Relaxed structures: Mg2Zn2CdSe4Te

The Cd and Zn atoms of Mg2Zn2CdSe4Te were arranged in different patterns on the sites that they share. All patterns used one cell of 20 atoms with 6 of these sites, and the atoms and the lattice relaxed.

Mg2Zn2CdSe4Te (Cm), Cm order with 47% unlike pairs, relaxed in r2SCAN (VASP):
{"group": "Cm", "cell": {"a": 34.682, "b": 4.209, "c": 7.308, "beta": 93.96}, "sites": [["Cd", "2a", 0.3043, 0.5, 0.6039], ["Cd", "2a", 0.4954, 0.5, 0.0005], ["Mg", "2a", 0.0925, 0.5, 0.2009], ["Mg", "2a", 0.093, 0, 0.694], ["Mg", "2a", 0.2066, 0, 0.399], ["Mg", "2a", 0.2079, 0.5, 0.9075], ["Se", "2a", 0.0663, 0.5, 0.5225], ["Se", "2a", 0.0715, 0, 0.0226], ["Se", "2a", 0.2802, 0, 0.4075], ["Se", "2a", 0.2826, 0.5, 0.9463], ["Se", "2a", 0.3786, 0, 0.1247], ["Se", "2a", 0.3805, 0.5, 0.6258], ["Se", "2a", 0.4705, 0, 0.8079], ["Se", "2a", 0.4716, 0.5, 0.3387], ["Te", "2a", 0.1722, 0.5, 0.2248], ["Te", "2a", 0.1741, 0, 0.7251], ["Zn", "2a", 0.3071, 0, 0.1025], ["Zn", "2a", 0.4, 0, 0.7975], ["Zn", "2a", 0.4004, 0.5, 0.2998], ["Zn", "2a", 0.4948, 0, 0.4982]]}

Mg2Zn2CdSe4Te (Cm), Cm order with 47% unlike pairs, relaxed in PBEsol (VASP):
{"group": "Cm", "cell": {"a": 34.591, "b": 4.187, "c": 7.264, "beta": 93.97}, "sites": [["Cd", "2a", 0.3047, 0.5, 0.6039], ["Cd", "2a", 0.4952, 0.5, 0.0002], ["Mg", "2a", 0.0922, 0.5, 0.2011], ["Mg", "2a", 0.0929, 0, 0.6926], ["Mg", "2a", 0.2071, 0, 0.3987], ["Mg", "2a", 0.2084, 0.5, 0.9074], ["Se", "2a", 0.0655, 0.5, 0.5223], ["Se", "2a", 0.071, 0, 0.0216], ["Se", "2a", 0.281, 0, 0.4079], ["Se", "2a", 0.2833, 0.5, 0.9462], ["Se", "2a", 0.3788, 0, 0.1257], ["Se", "2a", 0.3806, 0.5, 0.6266], ["Se", "2a", 0.4703, 0, 0.8088], ["Se", "2a", 0.4714, 0.5, 0.3381], ["Te", "2a", 0.172, 0.5, 0.2244], ["Te", "2a", 0.1739, 0, 0.7247], ["Zn", "2a", 0.3074, 0, 0.1021], ["Zn", "2a", 0.3998, 0, 0.799], ["Zn", "2a", 0.4003, 0.5, 0.3005], ["Zn", "2a", 0.4942, 0, 0.4982]]}

Mg2Zn2CdSe4Te (Cm), Cm order with 50% unlike pairs, relaxed in r2SCAN (VASP):
{"group": "Cm", "cell": {"a": 34.695, "b": 4.207, "c": 7.305, "beta": 93.84}, "sites": [["Cd", "2a", 0.0995, 0.5, 0.2051], ["Cd", "2a", 0.1958, 0.5, 0.8987], ["Mg", "2a", 0.2944, 0.5, 0.5978], ["Mg", "2a", 0.2948, 0, 0.1083], ["Mg", "2a", 0.4077, 0, 0.8058], ["Mg", "2a", 0.4104, 0.5, 0.3067], ["Se", "2a", 0.023, 0.5, 0.1772], ["Se", "2a", 0.0265, 0, 0.6769], ["Se", "2a", 0.1194, 0.5, 0.86], ["Se", "2a", 0.1256, 0, 0.3971], ["Se", "2a", 0.2204, 0.5, 0.561], ["Se", "2a", 0.2207, 0, 0.0958], ["Se", "2a", 0.4325, 0.5, 0.978], ["Se", "2a", 0.4334, 0, 0.4839], ["Te", "2a", 0.3272, 0, 0.7813], ["Te", "2a", 0.3302, 0.5, 0.2806], ["Zn", "2a", 0.0035, 0, 0.0011], ["Zn", "2a", 0.0043, 0.5, 0.5059], ["Zn", "2a", 0.0977, 0, 0.7008], ["Zn", "2a", 0.1964, 0, 0.4067]]}

Mg2Zn2CdSe4Te (Cm), Cm order with 50% unlike pairs, relaxed in PBEsol (VASP):
{"group": "Cm", "cell": {"a": 34.609, "b": 4.186, "c": 7.264, "beta": 93.85}, "sites": [["Cd", "2a", 0.3046, 0, 0.1014], ["Cd", "2a", 0.4006, 0, 0.7953], ["Mg", "2a", 0.0893, 0, 0.6932], ["Mg", "2a", 0.0924, 0.5, 0.1934], ["Mg", "2a", 0.2058, 0.5, 0.8914], ["Mg", "2a", 0.206, 0, 0.403], ["Se", "2a", 0.0661, 0.5, 0.5151], ["Se", "2a", 0.0668, 0, 0.0219], ["Se", "2a", 0.2801, 0.5, 0.9049], ["Se", "2a", 0.2803, 0, 0.4392], ["Se", "2a", 0.3747, 0.5, 0.6041], ["Se", "2a", 0.3806, 0, 0.14], ["Se", "2a", 0.4732, 0.5, 0.3228], ["Se", "2a", 0.4768, 0, 0.8224], ["Te", "2a", 0.1694, 0, 0.7197], ["Te", "2a", 0.1728, 0.5, 0.2185], ["Zn", "2a", 0.304, 0.5, 0.5933], ["Zn", "2a", 0.4021, 0.5, 0.2997], ["Zn", "2a", 0.4953, 0, 0.4931], ["Zn", "2a", 0.4959, 0.5, 0.999]]}

Mg2Zn2CdSe4Te (Cm), R3m order with 40% unlike pairs, relaxed in r2SCAN (VASP):
{"group": "Cm", "cell": {"a": 7.286, "b": 4.212, "c": 17.535, "beta": 97.93}, "sites": [["Cd", "2a", 0.1037, 0.5, 0.8009], ["Mg", "2a", 0.3075, 0.5, 0.413], ["Mg", "2a", 0.3988, 0, 0.1848], ["Se", "2a", 0.0494, 0, 0.1368], ["Se", "2a", 0.1551, 0.5, 0.9535], ["Se", "2a", 0.2513, 0, 0.7437], ["Se", "2a", 0.3577, 0.5, 0.5609], ["Te", "2a", 0.4513, 0, 0.3446], ["Zn", "2a", 0.0025, 0, 0.9955], ["Zn", "2a", 0.2052, 0, 0.603]]}

Mg2Zn2CdSe4Te (Cm), R3m order with 40% unlike pairs, relaxed in PBEsol (VASP):
{"group": "Cm", "cell": {"a": 7.245, "b": 4.193, "c": 17.479, "beta": 97.88}, "sites": [["Cd", "2a", 0.1044, 0.5, 0.8009], ["Mg", "2a", 0.3086, 0.5, 0.4141], ["Mg", "2a", 0.3988, 0, 0.1844], ["Se", "2a", 0.049, 0, 0.1354], ["Se", "2a", 0.1543, 0.5, 0.9528], ["Se", "2a", 0.252, 0, 0.7443], ["Se", "2a", 0.3576, 0.5, 0.5625], ["Te", "2a", 0.4518, 0, 0.3443], ["Zn", "2a", 0.0014, 0, 0.9942], ["Zn", "2a", 0.2047, 0, 0.6037]]}

Mg2Zn2CdSe4Te (Cm), R3m order with 20% unlike pairs, relaxed in r2SCAN (VASP):
{"group": "Cm", "cell": {"a": 7.286, "b": 4.213, "c": 17.516, "beta": 97.92}, "sites": [["Cd", "2a", 0.4999, 0.5, 0.9893], ["Mg", "2a", 0.3096, 0.5, 0.4182], ["Mg", "2a", 0.4003, 0, 0.1899], ["Se", "2a", 0.0509, 0, 0.1419], ["Se", "2a", 0.1475, 0.5, 0.932], ["Se", "2a", 0.254, 0, 0.7498], ["Se", "2a", 0.3592, 0.5, 0.5662], ["Te", "2a", 0.4534, 0, 0.35], ["Zn", "2a", 0.1012, 0.5, 0.7909], ["Zn", "2a", 0.2067, 0, 0.6084]]}

Mg2Zn2CdSe4Te (Cm), R3m order with 20% unlike pairs, relaxed in PBEsol (VASP):
{"group": "Cm", "cell": {"a": 7.244, "b": 4.191, "c": 17.468, "beta": 97.88}, "sites": [["Cd", "2a", 0.0002, 0, 0.9886], ["Mg", "2a", 0.3104, 0.5, 0.4191], ["Mg", "2a", 0.4006, 0, 0.1893], ["Se", "2a", 0.0508, 0, 0.1403], ["Se", "2a", 0.1478, 0.5, 0.9318], ["Se", "2a", 0.2535, 0, 0.7504], ["Se", "2a", 0.3591, 0.5, 0.5676], ["Te", "2a", 0.4536, 0, 0.3493], ["Zn", "2a", 0.1003, 0.5, 0.791], ["Zn", "2a", 0.2063, 0, 0.6093]]}
